Computed properties of B2Sc3N4P (I-4m2)

B2Sc3N4P was modelled from Ga2Al3N4P (I-4m2; itself made from AlN by substitution) by replacing Ga by B, then replacing Al by Sc.

The geometry is from r2SCAN (VASP, 520 eV cutoff) under symmetry constraints. Single-point runs followed with G0W0@HSE06 (VASP). Values from PBEsol (Quantum ESPRESSO) follow a separate relaxation.

Computing times, on virtual CPUs of a shared Intel Xeon server
Method | k-points | One run
r2SCAN (VASP) | 10×10×10 | not given
PBEsol (Quantum ESPRESSO) | 10×10×10 | 2.1 min on 8 CPUs
rMS-RPBEl (VASP) | 10×10×10 | not given
HSE06 (VASP) | 6×6×6 | not given
G0W0@HSE06 (VASP) | 4×4×4 | not given
evGW0@r2SCAN (VASP) | 4×4×4 | not given
RPA@r2SCAN (VASP) | n/a | not given
One run is the wall time to compute the 10-atom cell from scratch, at fixed geometry with those k-points, plus any analysis of its bands, orbitals and charges, which differs between methods. The RPA's time for a cell covers about twenty starts of its program, on the primitive cell and several k-meshes, which count as one run.

A machine-learned potential finds that this structure, once disturbed, distorts and gains at least 102 meV per atom. The G0W0@HSE06 gap is rough, as its basis and k-mesh aren't fully converged. The formation energy's elemental references include orthorhombic P.

The crystal is tetragonal, I-4m2 (No. 119), with a = 3.198 Å, c = 23.626 Å. Its sites are N 4f (0, 1/2, 0.1675), 4f (1/2, 0, 0.0561); Sc 4e (0, 0, 0.3882), 2a (0, 0, 0); P 2d (1/2, 0, 1/4); B 4e (0, 0, 0.2023).

At 0 K, PBEsol in the program VASP finds it unstable, with imaginary vibration at the zone centre (down to 353i cm⁻¹). The RPA's numerical error is about 5 meV per atom in a crystal with a clear gap and 15 in one without, or at times three times that, so it doesn't resolve smaller differences. In RPA@r2SCAN (VASP), at the r2SCAN geometry, this crystal's formation energy from the elements is −0.956 eV/atom.

Property | r2SCAN | G0W0@HSE06 | PBEsol
Band gap (eV) | 0.63 | 1.47 | 0.14
Formation energy (eV/atom) | −1.073 | n/a | −1.013
Volume per atom (Å³) | 12.08 | n/a | 11.80
Harmonic-mean electron mass (m_e) | 0.528 | n/a | n/a
Harmonic-mean hole mass (m_e) | 0.61 | n/a | n/a

In r2SCAN the gap is direct; the valence edge is mainly N p and P p. The self-consistent evGW0@r2SCAN in the program VASP gives a band gap of 1.34 eV.